Relaxed structures: VTiCN

In VTiCN, one N atom in 8 (next to 6 Ti) was replaced by O or P. All runs used one cell of 32 atoms, in which the atoms and the lattice relaxed.

VTiCN (R3m), relaxed in r2SCAN+D3(BJ):
{"group": "R3m", "cell": {"a": 2.954, "c": 28.94}, "sites": [["C", "3a", 0, 0, 0.6257], ["C", "3a", 0, 0, 0.8771], ["N", "3a", 0, 0, 0.1242], ["N", "3a", 0, 0, 0.3739], ["Ti", "3a", 0, 0, 0.5014], ["Ti", "3a", 0, 0, 0.7483], ["V", "3a", 0, 0, 0.2513], ["V", "3a", 0, 0, 0.9981]]}

VTiCN (R3m), relaxed in HSE06:
{"group": "R3m", "cell": {"a": 2.945, "c": 28.857}, "sites": [["C", "3a", 0, 0, 0.6256], ["C", "3a", 0, 0, 0.8773], ["N", "3a", 0, 0, 0.1242], ["N", "3a", 0, 0, 0.3739], ["Ti", "3a", 0, 0, 0.5015], ["Ti", "3a", 0, 0, 0.7482], ["V", "3a", 0, 0, 0.2516], ["V", "3a", 0, 0, 0.9977]]}

O substituting for N (next to 6 Ti) in VTiCN (R3m), 1 in 8, relaxed in r2SCAN:
{"group": "R3m", "cell": {"a": 5.937, "c": 29.097}, "sites": [["C", "3a", 0, 0, 0.1227], ["C", "3a", 0, 0, 0.3734], ["C", "9b", 0.1667, 0.3335, 0.4563], ["C", "9b", 0.167, 0.3339, 0.7077], ["N", "3a", 0, 0, 0.6267], ["N", "9b", 0.001, 0.5005, 0.8758], ["N", "9b", 0.0014, 0.5007, 0.6257], ["O", "3a", 0, 0, 0.8768], ["Ti", "3a", 0, 0, 0.2516], ["Ti", "3a", 0, 0, 0.4989], ["Ti", "9b", 0.014, 0.507, 0.2531], ["Ti", "9b", 0.17, 0.3401, 0.8307], ["V", "3a", 0, 0, 0.0021], ["V", "3a", 0, 0, 0.7487], ["V", "9b", 0.0002, 0.5001, 0.7494], ["V", "9b", 0.1714, 0.3429, 0.3344]]}

O substituting for N (next to 6 Ti) in VTiCN (R3m), 1 in 8, relaxed in PBEsol:
{"group": "R3m", "cell": {"a": 5.896, "c": 28.894}, "sites": [["C", "3a", 0, 0, 0.1225], ["C", "3a", 0, 0, 0.3736], ["C", "9b", 0.1668, 0.3335, 0.4561], ["C", "9b", 0.1669, 0.3338, 0.7078], ["N", "3a", 0, 0, 0.6271], ["N", "9b", 0.0009, 0.5005, 0.8757], ["N", "9b", 0.0014, 0.5007, 0.6261], ["O", "3a", 0, 0, 0.8768], ["Ti", "3a", 0, 0, 0.2517], ["Ti", "3a", 0, 0, 0.499], ["Ti", "9b", 0.0134, 0.5067, 0.253], ["Ti", "9b", 0.1699, 0.3397, 0.831], ["V", "3a", 0, 0, 0.0012], ["V", "3a", 0, 0, 0.7489], ["V", "9b", 0.0001, 0.5001, 0.7494], ["V", "9b", 0.1701, 0.3403, 0.3339]]}

O substituting for N (next to 6 Ti) in VTiCN (R3m), 1 in 8, relaxed in r2SCAN+D3(BJ):
{"group": "R3m", "cell": {"a": 5.912, "c": 28.976}, "sites": [["C", "3a", 0, 0, 0.6265], ["C", "3a", 0, 0, 0.8773], ["C", "9b", 0.0002, 0.5001, 0.8771], ["C", "9b", 0.0006, 0.5003, 0.6256], ["N", "3a", 0, 0, 0.3732], ["N", "9b", 0.1672, 0.3344, 0.4576], ["N", "9b", 0.1674, 0.3347, 0.7076], ["O", "3a", 0, 0, 0.1232], ["Ti", "3a", 0, 0, 0.5011], ["Ti", "3a", 0, 0, 0.7484], ["Ti", "9b", 0.0066, 0.5033, 0.5026], ["Ti", "9b", 0.1735, 0.347, 0.0803], ["V", "3a", 0, 0, 0.2513], ["V", "3a", 0, 0, 0.9981], ["V", "9b", 0.0088, 0.5044, 0.999], ["V", "9b", 0.1668, 0.3335, 0.5839]]}

O substituting for N (next to 6 Ti) in VTiCN (R3m), 1 in 8, relaxed in HSE06:
{"group": "R3m", "cell": {"a": 5.893, "c": 28.923}, "sites": [["C", "3a", 0, 0, 0.6268], ["C", "3a", 0, 0, 0.8775], ["C", "9b", 0.0003, 0.5001, 0.6254], ["C", "9b", 0.1669, 0.3338, 0.2106], ["N", "3a", 0, 0, 0.3733], ["N", "9b", 0.1672, 0.3343, 0.7076], ["N", "9b", 0.1675, 0.3349, 0.4576], ["O", "3a", 0, 0, 0.1229], ["Ti", "3a", 0, 0, 0.5013], ["Ti", "3a", 0, 0, 0.748], ["Ti", "9b", 0.0069, 0.5034, 0.503], ["Ti", "9b", 0.1748, 0.3495, 0.0799], ["V", "3a", 0, 0, 0.2515], ["V", "3a", 0, 0, 0.998], ["V", "9b", 0.0165, 0.5082, 0.9992], ["V", "9b", 0.1673, 0.3346, 0.5838]]}

P substituting for N (next to 6 Ti) in VTiCN (R3m), 1 in 8, relaxed in r2SCAN:
{"group": "R3m", "cell": {"a": 6.007, "c": 29.434}, "sites": [["C", "3a", 0, 0, 0.1199], ["C", "3a", 0, 0, 0.3737], ["C", "9b", 0.0029, 0.5015, 0.1219], ["C", "9b", 0.1671, 0.3343, 0.7078], ["N", "3a", 0, 0, 0.6297], ["N", "9b", 0.0009, 0.5004, 0.876], ["N", "9b", 0.1682, 0.3365, 0.9605], ["P", "3a", 0, 0, 0.8755], ["Ti", "3a", 0, 0, 0.2508], ["Ti", "3a", 0, 0, 0.4994], ["Ti", "9b", 0.0207, 0.5104, 0.2556], ["Ti", "9b", 0.1746, 0.3492, 0.828], ["V", "3a", 0, 0, 0.0035], ["V", "3a", 0, 0, 0.7471], ["V", "9b", 0.1689, 0.3379, 0.082], ["V", "9b", 0.1705, 0.3409, 0.3351]]}

P substituting for N (next to 6 Ti) in VTiCN (R3m), 1 in 8, relaxed in PBEsol:
{"group": "R3m", "cell": {"a": 5.963, "c": 29.223}, "sites": [["C", "3a", 0, 0, 0.6261], ["C", "3a", 0, 0, 0.8805], ["C", "9b", 0.0009, 0.5005, 0.6255], ["C", "9b", 0.1677, 0.3354, 0.2115], ["N", "3a", 0, 0, 0.3695], ["N", "9b", 0.0023, 0.5011, 0.3725], ["N", "9b", 0.167, 0.3341, 0.4575], ["P", "3a", 0, 0, 0.1244], ["Ti", "3a", 0, 0, 0.5007], ["Ti", "3a", 0, 0, 0.7489], ["Ti", "9b", 0.0167, 0.5083, 0.5051], ["Ti", "9b", 0.1775, 0.3549, 0.0777], ["V", "3a", 0, 0, 0.2525], ["V", "3a", 0, 0, 0.9975], ["V", "9b", 0.0041, 0.5021, 0.9987], ["V", "9b", 0.0045, 0.5023, 0.2514]]}

P substituting for N (next to 6 Ti) in VTiCN (R3m), 1 in 8, relaxed in r2SCAN+D3(BJ):
{"group": "R3m", "cell": {"a": 5.98, "c": 29.31}, "sites": [["C", "3a", 0, 0, 0.6263], ["C", "3a", 0, 0, 0.8801], ["C", "9b", 0.001, 0.5005, 0.6256], ["C", "9b", 0.168, 0.3361, 0.2114], ["N", "3a", 0, 0, 0.3702], ["N", "9b", 0.003, 0.5015, 0.3728], ["N", "9b", 0.1671, 0.3342, 0.4574], ["P", "3a", 0, 0, 0.1245], ["Ti", "3a", 0, 0, 0.5007], ["Ti", "3a", 0, 0, 0.749], ["Ti", "9b", 0.016, 0.508, 0.5052], ["Ti", "9b", 0.1771, 0.3541, 0.0778], ["V", "3a", 0, 0, 0.2527], ["V", "3a", 0, 0, 0.9969], ["V", "9b", 0.0043, 0.5022, 0.2514], ["V", "9b", 0.0069, 0.5035, 0.9983]]}

P substituting for N (next to 6 Ti) in VTiCN (R3m), 1 in 8, relaxed in HSE06:
{"group": "R3m", "cell": {"a": 5.964, "c": 29.246}, "sites": [["C", "3a", 0, 0, 0.6264], ["C", "3a", 0, 0, 0.8803], ["C", "9b", 0.0004, 0.5002, 0.6254], ["C", "9b", 0.1685, 0.337, 0.2116], ["N", "3a", 0, 0, 0.3707], ["N", "9b", 0.0037, 0.5019, 0.3728], ["N", "9b", 0.1672, 0.3345, 0.4573], ["P", "3a", 0, 0, 0.1244], ["Ti", "3a", 0, 0, 0.5009], ["Ti", "3a", 0, 0, 0.7487], ["Ti", "9b", 0.0159, 0.5079, 0.5055], ["Ti", "9b", 0.178, 0.356, 0.0775], ["V", "3a", 0, 0, 0.2529], ["V", "3a", 0, 0, 0.9968], ["V", "9b", 0.0036, 0.5018, 0.2513], ["V", "9b", 0.0174, 0.5087, 0.9983]]}
